Relaxed structures: Cu2ZnSnS4

In Cu2ZnSnS4, one Zn atom in 4 was replaced by Si, Co or Te. All runs used one cell of 32 atoms, in which the atoms and the lattice relaxed.

Si substituting for Zn in Cu2ZnSnS4 (I-4), 1 in 4, relaxed in r2SCAN:
{"group": "I-4", "cell": {"a": 7.703, "c": 21.663}, "sites": [["Cu", "4e", 0, 0, 0.246], ["Cu", "4f", 0, 0.5, 0.0045], ["Cu", "8g", 0.2415, 0.7492, 0.3773], ["S", "8g", 0.0123, 0.2511, 0.0597], ["S", "8g", 0.0166, 0.2364, 0.5545], ["S", "8g", 0.0211, 0.7559, 0.308], ["S", "8g", 0.0277, 0.7488, 0.8116], ["Si", "2b", 0, 0, 0.5], ["Sn", "8g", 0.2454, 0.7492, 0.1291], ["Zn", "2a", 0, 0, 0], ["Zn", "2c", 0, 0.5, 0.25], ["Zn", "2d", 0, 0.5, 0.75]]}

Si substituting for Zn in Cu2ZnSnS4 (I-4), 1 in 4, relaxed in PBEsol:
{"group": "I-4", "cell": {"a": 7.639, "c": 21.514}, "sites": [["Cu", "4e", 0, 0, 0.2455], ["Cu", "4f", 0, 0.5, 0.0036], ["Cu", "8g", 0.2408, 0.7517, 0.3787], ["S", "8g", 0.0138, 0.2524, 0.0593], ["S", "8g", 0.0149, 0.2402, 0.5549], ["S", "8g", 0.0263, 0.7576, 0.3073], ["S", "8g", 0.0324, 0.7494, 0.8114], ["Si", "2b", 0, 0, 0.5], ["Sn", "8g", 0.2439, 0.7487, 0.1304], ["Zn", "2a", 0, 0, 0], ["Zn", "2c", 0, 0.5, 0.25], ["Zn", "2d", 0, 0.5, 0.75]]}

Co substituting for Zn in Cu2ZnSnS4 (I-4), 1 in 4, spin-polarized, relaxed in r2SCAN:
{"group": "I-4", "cell": {"a": 7.642, "c": 21.6}, "sites": [["Co", "2b", 0, 0, 0.5], ["Cu", "4e", 0, 0, 0.2496], ["Cu", "4f", 0, 0.5, 0.5011], ["Cu", "8g", 0.247, 0.2492, 0.6243], ["S", "8g", 0.0107, 0.7536, 0.3104], ["S", "8g", 0.0111, 0.2535, 0.0604], ["S", "8g", 0.0111, 0.2486, 0.5587], ["S", "8g", 0.0121, 0.7527, 0.8109], ["Sn", "8g", 0.2486, 0.7498, 0.6245], ["Zn", "2a", 0, 0, 0], ["Zn", "2c", 0, 0.5, 0.25], ["Zn", "2d", 0, 0.5, 0.75]]}

Co substituting for Zn in Cu2ZnSnS4 (I-4), 1 in 4, spin-polarized, relaxed in PBEsol:
{"group": "I-4", "cell": {"a": 7.577, "c": 21.424}, "sites": [["Co", "2b", 0, 0, 0.5], ["Cu", "4e", 0, 0, 0.2493], ["Cu", "4f", 0, 0.5, 0.5017], ["Cu", "8g", 0.2463, 0.2484, 0.6239], ["S", "8g", 0.0134, 0.7552, 0.31], ["S", "8g", 0.0134, 0.2551, 0.06], ["S", "8g", 0.0153, 0.2451, 0.5568], ["S", "8g", 0.016, 0.7536, 0.8108], ["Sn", "8g", 0.2463, 0.7496, 0.6241], ["Zn", "2a", 0, 0, 0], ["Zn", "2c", 0, 0.5, 0.25], ["Zn", "2d", 0, 0.5, 0.75]]}

Te substituting for Zn in Cu2ZnSnS4 (I-4), 1 in 4, relaxed in r2SCAN:
32
Lattice="5.4541 -5.5011 0.0294 -5.4268 -5.4738 0.0361 5.4474 0.0534 -10.9801" pbc="T T T"
Cu 5.428 -10.908 -10.815
S 4.048 -6.698 -9.708
S 6.786 -4.153 -9.743
S 1.411 -4.102 -9.614
S 4.001 -1.261 -9.65
Sn 5.39 -8.158 -8.254
Cu 2.748 -5.437 -8.26
Cu 8.096 -5.41 -8.333
Sn 5.422 -2.723 -8.306
S 3.995 -9.591 -6.982
S 1.639 -6.944 -6.95
S 6.862 -6.731 -6.874
S 4.019 -4.093 -6.821
Cu 2.731 -2.594 -5.609
Cu 2.879 -8.31 -5.508
Zn 5.454 -5.452 -5.498
Te 0.457 -5.675 -4.895
S 4.152 -6.908 -4.186
S 1.362 -9.499 -4.136
S -1.439 -7.126 -3.867
S 1.532 -3.548 -3.902
Sn 2.627 -5.546 -2.791
Sn -2.809 -5.441 -2.663
Cu -0.088 -2.552 -2.643
Cu -0.006 -8.424 -2.543
S 1.262 -6.967 -1.279
S -1.298 -4.037 -1.349
S 4.096 -4.218 -1.249
S 1.25 -1.34 -1.219
Cu -0.023 -5.499 -0.072
Zn 2.709 -8.248 0.041
Zn 2.719 -2.77 -0.024

Te substituting for Zn in Cu2ZnSnS4 (I-4), 1 in 4, relaxed in PBEsol:
32
Lattice="5.4082 -5.4564 0.0299 -5.3803 -5.4285 0.0454 5.4101 0.0628 -10.9024" pbc="T T T"
Cu 5.387 -10.812 -10.728
S 6.755 -4.131 -9.677
S 4.004 -6.619 -9.637
S 3.964 -1.218 -9.583
S 1.414 -4.086 -9.541
Cu 8.044 -5.348 -8.264
Sn 5.351 -8.083 -8.187
Cu 2.734 -5.382 -8.19
Sn 5.392 -2.687 -8.245
S 3.98 -9.536 -6.883
S 1.663 -6.869 -6.871
S 6.827 -6.645 -6.822
S 3.976 -4.062 -6.769
Cu 2.721 -2.558 -5.606
Cu 2.842 -8.239 -5.46
Zn 5.405 -5.403 -5.446
Te 0.445 -5.586 -4.845
S 4.134 -6.877 -4.159
S 1.341 -9.386 -4.109
S 1.545 -3.454 -3.883
S -1.429 -7.092 -3.844
Sn 2.584 -5.513 -2.786
Sn -2.788 -5.394 -2.636
Cu -0.085 -2.54 -2.616
Cu -0.015 -8.352 -2.533
S -1.257 -3.999 -1.32
S 1.225 -6.934 -1.248
S 4.076 -4.187 -1.245
S 1.217 -1.34 -1.196
Cu -0.023 -5.461 -0.059
Zn 2.689 -8.188 0.048
Zn 2.697 -2.755 -0.037
